Relaxed structures: Pt3TeSe5

In Pt3TeSe5, one Pt atom in 9 was replaced by Fe, Ga or Ag. All runs used one cell of 27 atoms, in which the atoms and the lattice relaxed.

Fe substituting for Pt in Pt3TeSe5 (P31m), 1 in 9, relaxed in rev-vdW-DF2 (VASP):
27
Lattice="-3.2972 -5.7109 5.0375 6.5897 0.004 5.0389 -3.2914 5.7089 5.0389" pbc="T T T"
Te -0.066 -0.115 3.644
Fe -1.118 -1.937 5.055
Pt 2.197 -0.01 5.055
Pt -1.107 1.897 5.055
Se -2.15 -3.724 6.283
Se 0.95 -1.874 6.296
Se -2.098 -0.114 6.296
Se 1.076 1.864 6.333
Se 4.431 0.011 6.35
Se -2.206 3.843 6.35
Te 0.003 0.006 8.657
Se -0.005 -3.807 8.804
Se -3.294 -1.907 8.804
Se 3.409 -1.904 8.846
Se 3.304 1.895 8.823
Se -3.353 2.001 8.846
Se -0.011 3.809 8.823
Pt 2.207 -3.766 10.089
Pt -1.11 -1.923 10.091
Pt -4.365 0.028 10.089
Pt 2.247 -0.011 10.097
Pt -1.133 1.941 10.097
Pt 2.188 3.79 10.103
Se 1.102 -1.877 11.373
Se -2.177 0.016 11.373
Se 1.086 1.88 11.398
Te 0.009 0.015 13.699

Ga substituting for Pt in Pt3TeSe5 (P31m), 1 in 9, relaxed in rev-vdW-DF2 (VASP):
27
Lattice="-3.3176 -5.7463 5.1465 6.6131 -0.0108 5.1201 -3.3159 5.7217 5.1201" pbc="T T T"
Te -0.006 -0.01 3.664
Pt 2.219 -0.01 5.137
Pt -1.118 1.917 5.137
Ga -1.144 -1.981 5.191
Se 4.442 -0.002 6.433
Se 1.085 1.879 6.418
Se -2.223 3.846 6.433
Se -2.249 -3.895 6.461
Se 1.121 -1.882 6.481
Se -2.19 0.03 6.481
Te -0.01 -0.016 8.825
Se -0.017 -3.852 8.985
Se -3.327 -1.941 8.985
Se 3.25 -1.931 8.96
Se -3.297 1.849 8.96
Se 3.298 1.885 8.989
Se -0.017 3.799 8.989
Pt 2.178 -3.823 10.27
Pt -1.128 -1.954 10.267
Pt -4.4 -0.026 10.27
Pt 2.226 -0.021 10.28
Pt -1.131 1.917 10.28
Pt 2.183 3.781 10.264
Se 1.077 -1.905 11.559
Se -2.188 -0.02 11.559
Se 1.08 1.87 11.573
Te -0.022 -0.038 13.952

Ag substituting for Pt in Pt3TeSe5 (P31m), 1 in 9, relaxed in rev-vdW-DF2 (VASP):
27
Lattice="-3.33 -5.7678 4.9877 6.6817 0.0151 5.0191 -3.3278 5.794 5.0191" pbc="T T T"
Te 0.06 0.104 3.563
Pt 2.284 0.032 5.015
Pt -1.115 1.994 5.015
Ag -1.127 -1.952 5.072
Se -2.315 -4.01 6.34
Se 1.23 -1.883 6.344
Se 4.478 0.001 6.298
Se -2.245 0.124 6.344
Se 1.113 1.927 6.31
Se -2.238 3.879 6.298
Te 0.017 0.03 8.596
Se 0.018 -3.809 8.736
Se -3.307 -1.889 8.736
Se 3.245 -1.888 8.736
Se -3.257 1.866 8.736
Se 3.344 1.964 8.76
Se 0.029 3.878 8.76
Pt 2.195 -3.825 10.021
Pt -1.106 -1.916 10.02
Pt -4.409 -0.012 10.021
Pt 2.241 0.048 10.041
Pt -1.079 1.965 10.041
Pt 2.229 3.861 10.038
Se 1.102 -1.87 11.31
Se -2.171 0.02 11.31
Se 1.12 1.94 11.328
Te 0.022 0.039 13.599
